Relaxed structures: LiHg2InS4

In LiHg2InS4, a fraction x of the Li atoms was replaced by Au. Every composition used one cell of 16 atoms with 2 of these sites, and the atoms and the lattice relaxed.

LiHg2InS4 (Pmn21), relaxed in HSE06:
{"group": "Pmn2_1", "cell": {"a": 8.246, "b": 7.069, "c": 6.691}, "sites": [["Hg", "4b", 0.2486, 0.6717, 0.5045], ["In", "2a", 0, 0.17, 0.5025], ["Li", "2a", 0, 0.835, 0.0006], ["S", "2a", 0, 0.1576, 0.8721], ["S", "2a", 0, 0.8446, 0.3665], ["S", "4b", 0.2485, 0.6737, 0.8879]]}

LiAuHg4In2S8 (Pm), relaxed in PBEsol:
{"group": "Pm", "cell": {"a": 6.665, "b": 8.261, "c": 7.031, "beta": 90.43}, "sites": [["Au", "1a", 0.9296, 0, 0.0643], ["Hg", "2c", 0.0037, 0.2619, 0.6577], ["Hg", "2c", 0.4863, 0.2673, 0.3557], ["In", "1a", 0.5258, 0, 0.8514], ["In", "1b", 0.0043, 0.5, 0.1733], ["Li", "1b", 0.5039, 0.5, 0.8481], ["S", "1a", 0.1488, 0, 0.8108], ["S", "1a", 0.6119, 0, 0.1964], ["S", "1b", 0.1408, 0.5, 0.8455], ["S", "1b", 0.6316, 0.5, 0.1683], ["S", "2c", 0.1121, 0.2408, 0.3163], ["S", "2c", 0.6231, 0.2557, 0.6913]]}

LiAuHg4In2S8 (Pm), relaxed in r2SCAN:
{"group": "Pm", "cell": {"a": 6.732, "b": 8.33, "c": 7.115, "beta": 90.33}, "sites": [["Au", "1a", 0.0796, 0, 0.051], ["Hg", "2c", 0.5118, 0.269, 0.3584], ["Hg", "2c", 0.9973, 0.2652, 0.659], ["In", "1a", 0.4788, 0, 0.8505], ["In", "1b", 0.9932, 0.5, 0.1753], ["Li", "1b", 0.4944, 0.5, 0.8507], ["S", "1a", 0.3919, 0, 0.1912], ["S", "1a", 0.8502, 0, 0.8064], ["S", "1b", 0.3629, 0.5, 0.1684], ["S", "1b", 0.8579, 0.5, 0.8489], ["S", "2c", 0.3783, 0.2545, 0.6916], ["S", "2c", 0.8845, 0.2452, 0.3197]]}

AuHg2InS4 (Pmn21), relaxed in HSE06:
{"group": "Pmn2_1", "cell": {"a": 8.499, "b": 7.148, "c": 6.763}, "sites": [["Au", "2a", 0, 0.9496, 0.0711], ["Hg", "4b", 0.2437, 0.3633, 0.0029], ["In", "2a", 0, 0.1593, 0.4735], ["S", "2a", 0, 0.197, 0.8462], ["S", "2a", 0, 0.8195, 0.3865], ["S", "4b", 0.2499, 0.6917, 0.8718]]}
